Triclinic Sn3As2Se3S3 from first principles

This crystal was built from Sn3As2S6 (P-3) by replacing 50% of the S by Se in an ordered pattern.

Method
Our DFT code relaxed the cell in PBEsol, with our DFT code's soft PAW datasets, plane waves to 420 eV, Gaussian smearing of 0.1 eV. A copy was also relaxed with the machine-learned potential PET-OMat-S and r2SCAN (our DFT code).

Computing times, on virtual CPUs of a shared AMD EPYC server
Method | k-points | One run
PBEsol (our DFT code) | 5×5×5 | 2.9 min on 1 CPU
r2SCAN (our DFT code) | 5×5×5 | 72 s on 2 CPUs
HSE06 (our DFT code) | 5×5×5 | 1.8 min on 8 CPUs
PET-OMat-S | n/a | under 1 s on 1 CPU
One run is the wall time to compute the 11-atom cell from scratch, at fixed geometry with those k-points, plus any analysis of its bands, orbitals and charges, which differs between methods.

The formation energy's elemental references include the S8 molecule.

Properties
Method | Band gap (eV) | Formation energy (eV/atom) | Volume per atom (Å³) | Bulk modulus (GPa)
PBEsol | 0.00 | −0.248 | 25.81 | n/a
PET-OMat-S | n/a | −0.257 | 27.54 | 31
r2SCAN | 0.32 | −0.255 | 27.19 | n/a

It has no band gap in PBEsol. TM in the program VASP has no result, as its relaxation didn't settle in 14 steps. The hybrid HISS in our DFT code has no result, as its relaxation didn't settle in 14 steps.

Stability
At 0 K, PBEsol finds no imaginary vibration at the zone centre, though r2SCAN finds almost no stiffness against one strain.

Structure
The crystal is triclinic (P1). Its primitive cell in POSCAR format:
Sn3As2Se3S3
1.0
7.2296 0.1396 -0.0555
-3.4941 5.8857 0.0145
-0.0536 -0.0147 6.5965
Se S As Sn
3 3 2 3
Direct
0.6482 0.9324 0.2706
0.3462 0.0775 0.7213
0.9212 0.287 0.743
0.2984 0.3576 0.2489
0.703 0.6448 0.7561
0.0872 0.7003 0.257
0.3325 0.6594 0.0725
0.6559 0.3362 0.9276
0.001 0.9914 0.0088
0.3318 0.6569 0.5771
0.6745 0.3564 0.4171